Relaxed structures: LiC6

Films of LiC6 with (10-10) faces were cut to different thicknesses. Each has the bulk's composition, and bare surfaces. The in-plane lattice was held at the bulk's, and all atoms relaxed.

LiC6 (P6/mmm), relaxed in PBEsol (GPAW):
{"group": "P6/mmm", "cell": {"a": 4.31, "c": 3.653}, "sites": [["C", "6k", 0, 0.3337, 0.5], ["Li", "1a", 0, 0, 0]]}

The (10-10) surface of LiC6 (P6/mmm), 3.7 Å film, relaxed in PBEsol (GPAW):
7
Lattice="4.3096 0 0 0 3.6526 0 0 0 15.4924" pbc="T T F"
C 1.511 1.826 6.568
C 2.799 1.826 6.568
Li 2.155 0 7.746
C 0.712 1.826 7.746
C 3.597 1.826 7.746
C 1.511 1.826 8.924
C 2.799 1.826 8.924

The (10-10) surface of LiC6 (P6/mmm), 7.5 Å film, relaxed in PBEsol (GPAW):
14
Lattice="4.3096 0 0 0 3.6526 0 0 0 19.2278" pbc="T T F"
C 1.509 1.826 6.559
C 2.801 1.826 6.559
Li 2.155 0 7.536
C 0.703 1.826 7.742
C 3.606 1.826 7.742
C 1.444 1.826 8.988
C 2.866 1.826 8.988
C 0.711 1.826 10.239
C 3.598 1.826 10.239
C 1.452 1.826 11.486
C 2.858 1.826 11.486
Li 0 0 11.692
C 0.646 1.826 12.668
C 3.664 1.826 12.668

The (10-10) surface of LiC6 (P6/mmm), 11.2 Å film, relaxed in PBEsol (GPAW):
21
Lattice="4.3096 0 0 0 3.6526 0 0 0 22.9632" pbc="T T F"
C 1.508 1.826 6.566
C 2.802 1.826 6.566
Li 2.155 0 7.485
C 0.707 1.826 7.739
C 3.603 1.826 7.739
C 1.442 1.826 8.992
C 2.868 1.826 8.992
C 0.72 1.826 10.234
C 3.589 1.826 10.234
Li 0 0 11.482
C 1.443 1.826 11.482
C 2.867 1.826 11.482
C 0.72 1.826 12.729
C 3.589 1.826 12.729
C 1.442 1.826 13.972
C 2.868 1.826 13.972
C 0.707 1.826 15.224
C 3.603 1.826 15.224
Li 2.155 0 15.478
C 1.508 1.826 16.398
C 2.802 1.826 16.398
